Relaxed structures: GaBN2

In GaBN2, every Ga atom was replaced by Al or In. Each began in the structure of GaBN2, and the atoms and the lattice relaxed within its symmetry.

GaBN2 (P-6m2), unstable to distortion according to a learned potential, relaxed in r2SCAN+rVV10 (VASP):
{"group": "P-6m2", "cell": {"a": 2.93, "c": 6.4}, "sites": [["B", "1a", 0, 0, 0], ["Ga", "1d", "1/3", "2/3", 0.5], ["N", "1c", "1/3", "2/3", 0], ["N", "1f", "2/3", "1/3", 0.5]]}

GaBN2 (P-6m2), unstable to distortion according to a learned potential, relaxed in rev-vdW-DF2 (VASP):
{"group": "P-6m2", "cell": {"a": 2.94, "c": 6.543}, "sites": [["B", "1a", 0, 0, 0], ["Ga", "1d", "1/3", "2/3", 0.5], ["N", "1c", "1/3", "2/3", 0], ["N", "1f", "2/3", "1/3", 0.5]]}

GaBN2 (P-6m2), unstable to distortion according to a learned potential, relaxed in vdW-DF-cx (SIESTA):
{"group": "P-6m2", "cell": {"a": 2.954, "c": 6.35}, "sites": [["B", "1a", 0, 0, 0], ["Ga", "1d", "1/3", "2/3", 0.5], ["N", "1c", "1/3", "2/3", 0], ["N", "1f", "2/3", "1/3", 0.5]]}

AlBN2 (P-6m2), unstable to distortion according to a learned potential, relaxed in r2SCAN+rVV10 (VASP):
{"group": "P-6m2", "cell": {"a": 2.864, "c": 6.244}, "sites": [["Al", "1d", "1/3", "2/3", 0.5], ["B", "1a", 0, 0, 0], ["N", "1c", "1/3", "2/3", 0], ["N", "1f", "2/3", "1/3", 0.5]]}

AlBN2 (P-6m2), unstable to distortion according to a learned potential, relaxed in vdW-DF-cx (SIESTA):
{"group": "P-6m2", "cell": {"a": 2.893, "c": 5.928}, "sites": [["Al", "1d", "1/3", "2/3", 0.5], ["B", "1a", 0, 0, 0], ["N", "1c", "1/3", "2/3", 0], ["N", "1f", "2/3", "1/3", 0.5]]}

InBN2 (P-6m2), unstable to distortion according to a learned potential, relaxed in r2SCAN+rVV10 (VASP) (doubtful: two programs disagree under rev-vdW-DF2):
{"group": "P-6m2", "cell": {"a": 3.243, "c": 6.202}, "sites": [["B", "1a", 0, 0, 0], ["In", "1d", "1/3", "2/3", 0.5], ["N", "1c", "1/3", "2/3", 0], ["N", "1f", "2/3", "1/3", 0.5]]}

InBN2 (P-6m2), unstable to distortion according to a learned potential, relaxed in vdW-DF-cx (SIESTA):
{"group": "P-6m2", "cell": {"a": 3.269, "c": 6.13}, "sites": [["B", "1a", 0, 0, 0], ["In", "1d", "1/3", "2/3", 0.5], ["N", "1c", "1/3", "2/3", 0], ["N", "1f", "2/3", "1/3", 0.5]]}

InBN2 (P-6m2), held on the lattice of GaBN2, relaxed in r2SCAN+rVV10 (VASP):
{"group": "P-6m2", "cell": {"a": 2.93, "c": 6.4}, "sites": [["B", "1a", 0, 0, 0], ["In", "1d", "1/3", "2/3", 0.5], ["N", "1c", "1/3", "2/3", 0], ["N", "1f", "2/3", "1/3", 0.5]]}

InBN2 (P-6m2), held on the lattice of GaBN2, relaxed in rev-vdW-DF2 (VASP):
{"group": "P-6m2", "cell": {"a": 2.94, "c": 6.543}, "sites": [["B", "1a", 0, 0, 0], ["In", "1d", "1/3", "2/3", 0.5], ["N", "1c", "1/3", "2/3", 0], ["N", "1f", "2/3", "1/3", 0.5]]}

InBN2 (P-6m2), held on the lattice of GaBN2, relaxed in vdW-DF-cx (SIESTA):
{"group": "P-6m2", "cell": {"a": 2.954, "c": 6.35}, "sites": [["B", "1a", 0, 0, 0], ["In", "1d", "1/3", "2/3", 0.5], ["N", "1c", "1/3", "2/3", 0], ["N", "1f", "2/3", "1/3", 0.5]]}
